Relaxed structures: TaSn2

One point defect at a time was put into TaSn2: Ta-on-Sn antisite; Ta vacancy; Sn-on-Ta antisite. The perfect cell has 24 atoms. Its lattice was held, and the atoms relaxed.

A neutral Ta-on-Sn antisite in TaSn2 (I4/mcm), 24-atom cell, relaxed in r2SCAN:
{"group": "Imm2", "cell": {"a": 9.821, "b": 11.092, "c": 9.821}, "sites": [["Sn", "2a", 0, 0, 0.3472], ["Sn", "2a", 0, 0, 0.6544], ["Sn", "2b", 0, 0.5, 0.3456], ["Sn", "4c", 0.154, 0.5, 0.0015], ["Sn", "4c", 0.1814, 0, 0.0032], ["Sn", "4d", 0, 0.2546, 0.168], ["Sn", "4d", 0, 0.2639, 0.8215], ["Sn", "8e", 0.1539, 0.2564, 0.5038], ["Ta", "2b", 0, 0.5, 0.6464], ["Ta", "8e", 0.2474, 0.1248, 0.7487], ["Ta", "8e", 0.2487, 0.1225, 0.252]]}

A neutral Ta-on-Sn antisite in TaSn2 (I4/mcm), 24-atom cell, relaxed in PBEsol:
{"group": "Imm2", "cell": {"a": 9.741, "b": 11.027, "c": 9.741}, "sites": [["Sn", "2a", 0, 0, 0.3456], ["Sn", "2b", 0, 0.5, 0.3468], ["Sn", "2b", 0, 0.5, 0.6559], ["Sn", "4c", 0.1562, 0, 0.0017], ["Sn", "4c", 0.1713, 0.5, 0.0028], ["Sn", "4d", 0, 0.2377, 0.8266], ["Sn", "4d", 0, 0.2462, 0.1628], ["Sn", "8e", 0.1546, 0.2436, 0.5032], ["Ta", "2a", 0, 0, 0.6475], ["Ta", "8e", 0.2477, 0.3752, 0.7492], ["Ta", "8e", 0.249, 0.3776, 0.2518]]}

A neutral Ta-on-Sn antisite in TaSn2 (I4/mcm), 24-atom cell, relaxed in r2SCAN+rVV10:
{"group": "Imm2", "cell": {"a": 9.779, "b": 11.056, "c": 9.779}, "sites": [["Sn", "2a", 0, 0, 0.3449], ["Sn", "2b", 0, 0.5, 0.3475], ["Sn", "2b", 0, 0.5, 0.6547], ["Sn", "4c", 0.1546, 0, 0.0015], ["Sn", "4c", 0.1777, 0.5, 0.0032], ["Sn", "4d", 0, 0.2364, 0.8238], ["Sn", "4d", 0, 0.2455, 0.1658], ["Sn", "8e", 0.1539, 0.2432, 0.5037], ["Ta", "2a", 0, 0, 0.6462], ["Ta", "8e", 0.2474, 0.3752, 0.7489], ["Ta", "8e", 0.2485, 0.3774, 0.252]]}

A neutral Ta vacancy in TaSn2 (I4/mcm), 24-atom cell, relaxed in r2SCAN:
{"group": "I422", "cell": {"a": 9.821, "c": 11.092}, "sites": [["Sn", "16k", 0.0875, 0.2487, 0.3684], ["Sn", "16k", 0.0906, 0.2507, 0.8769], ["Ta", "2a", 0, 0, 0], ["Ta", "4c", 0, 0.5, 0], ["Ta", "4d", 0, 0.5, 0.25], ["Ta", "4e", 0, 0, 0.2525]]}

A neutral Ta vacancy in TaSn2 (I4/mcm), 24-atom cell, relaxed in PBEsol:
{"group": "I422", "cell": {"a": 9.741, "c": 11.027}, "sites": [["Sn", "16k", 0.0884, 0.2476, 0.3713], ["Sn", "16k", 0.0903, 0.2506, 0.8762], ["Ta", "2a", 0, 0, 0], ["Ta", "4c", 0, 0.5, 0], ["Ta", "4d", 0, 0.5, 0.25], ["Ta", "4e", 0, 0, 0.2523]]}

A neutral Ta vacancy in TaSn2 (I4/mcm), 24-atom cell, relaxed in r2SCAN+rVV10:
{"group": "I422", "cell": {"a": 9.779, "c": 11.056}, "sites": [["Sn", "16k", 0.088, 0.2484, 0.3694], ["Sn", "16k", 0.0909, 0.2506, 0.8768], ["Ta", "2a", 0, 0, 0], ["Ta", "4c", 0, 0.5, 0], ["Ta", "4d", 0, 0.5, 0.25], ["Ta", "4e", 0, 0, 0.2529]]}

A neutral Sn-on-Ta antisite in TaSn2 (I4/mcm), 24-atom cell, relaxed in r2SCAN:
{"group": "I422", "cell": {"a": 9.821, "c": 11.092}, "sites": [["Sn", "2b", 0, 0, 0.5], ["Sn", "16k", 0.0931, 0.2501, 0.8769], ["Sn", "16k", 0.0999, 0.2586, 0.3618], ["Ta", "2a", 0, 0, 0], ["Ta", "4c", 0, 0.5, 0], ["Ta", "4d", 0, 0.5, 0.25], ["Ta", "4e", 0, 0, 0.2528]]}

A neutral Sn-on-Ta antisite in TaSn2 (I4/mcm), 24-atom cell, relaxed in PBEsol:
{"group": "I422", "cell": {"a": 9.741, "c": 11.027}, "sites": [["Sn", "2b", 0, 0, 0.5], ["Sn", "16k", 0.0926, 0.2502, 0.8765], ["Sn", "16k", 0.0996, 0.2582, 0.3636], ["Ta", "2a", 0, 0, 0], ["Ta", "4c", 0, 0.5, 0], ["Ta", "4d", 0, 0.5, 0.25], ["Ta", "4e", 0, 0, 0.2523]]}

A neutral Sn-on-Ta antisite in TaSn2 (I4/mcm), 24-atom cell, relaxed in r2SCAN+rVV10:
{"group": "I422", "cell": {"a": 9.779, "c": 11.056}, "sites": [["Sn", "2b", 0, 0, 0.5], ["Sn", "16k", 0.0933, 0.2501, 0.8769], ["Sn", "16k", 0.1001, 0.2584, 0.3622], ["Ta", "2a", 0, 0, 0], ["Ta", "4c", 0, 0.5, 0], ["Ta", "4d", 0, 0.5, 0.25], ["Ta", "4e", 0, 0, 0.2528]]}
